Relaxed structures: KSbS2

Shear strain was applied to KSbS2 between [001] and [010]. The strain is the decrease of the right angle between them, in hundredths of a radian. Indices refer to the conventional cell of the ordered crystal (C2/c). Only the atoms relaxed in the strained cells.

KSbS2 (C2/c), +1.12% shear strain between [001] and [010], relaxed in r2SCAN:
{"group": "P-1", "cell": {"a": 6.368, "b": 6.406, "c": 6.904, "alpha": 111.96, "beta": 111.09, "gamma": 92.16}, "sites": [["K", "2i", 0.1429, 0.858, 0.2486], ["S", "2i", 0.2222, 0.3729, 0.279], ["S", "2i", 0.3696, 0.223, 0.7762], ["Sb", "2i", 0.4092, 0.5909, 0.7508]]}

KSbS2 (C2/c), +1.12% shear strain between [001] and [010], relaxed in PBEsol:
{"group": "P-1", "cell": {"a": 6.25, "b": 6.287, "c": 6.859, "alpha": 111.89, "beta": 111.03, "gamma": 91.77}, "sites": [["K", "2i", 0.1422, 0.8585, 0.2489], ["S", "2i", 0.2167, 0.3728, 0.2807], ["S", "2i", 0.3701, 0.2178, 0.7782], ["Sb", "2i", 0.4071, 0.5929, 0.7509]]}

KSbS2 (C2/c), +2.25% shear strain between [001] and [010], relaxed in r2SCAN:
{"group": "P-1", "cell": {"a": 6.349, "b": 6.425, "c": 6.904, "alpha": 112.39, "beta": 110.66, "gamma": 92.16}, "sites": [["K", "2i", 0.1433, 0.8585, 0.2472], ["S", "2i", 0.2217, 0.3746, 0.2805], ["S", "2i", 0.3681, 0.2235, 0.7748], ["Sb", "2i", 0.4092, 0.5909, 0.7517]]}

KSbS2 (C2/c), +2.25% shear strain between [001] and [010], relaxed in PBEsol:
{"group": "P-1", "cell": {"a": 6.231, "b": 6.306, "c": 6.859, "alpha": 112.32, "beta": 110.6, "gamma": 91.77}, "sites": [["K", "2i", 0.1426, 0.8589, 0.2478], ["S", "2i", 0.2162, 0.3741, 0.2821], ["S", "2i", 0.3688, 0.2184, 0.777], ["Sb", "2i", 0.4072, 0.5931, 0.7518]]}

KSbS2 (C2/c), +3.38% shear strain between [001] and [010], relaxed in r2SCAN:
{"group": "P-1", "cell": {"a": 6.33, "b": 6.444, "c": 6.905, "alpha": 112.82, "beta": 110.22, "gamma": 92.17}, "sites": [["K", "2i", 0.1438, 0.8588, 0.2458], ["S", "2i", 0.2212, 0.3761, 0.282], ["S", "2i", 0.3664, 0.224, 0.7735], ["Sb", "2i", 0.4093, 0.5911, 0.7526]]}

KSbS2 (C2/c), +3.38% shear strain between [001] and [010], relaxed in PBEsol:
{"group": "P-1", "cell": {"a": 6.213, "b": 6.324, "c": 6.86, "alpha": 112.75, "beta": 110.17, "gamma": 91.77}, "sites": [["K", "2i", 0.143, 0.8592, 0.2468], ["S", "2i", 0.2157, 0.3755, 0.2834], ["S", "2i", 0.3674, 0.2189, 0.7758], ["Sb", "2i", 0.4072, 0.5932, 0.7527]]}
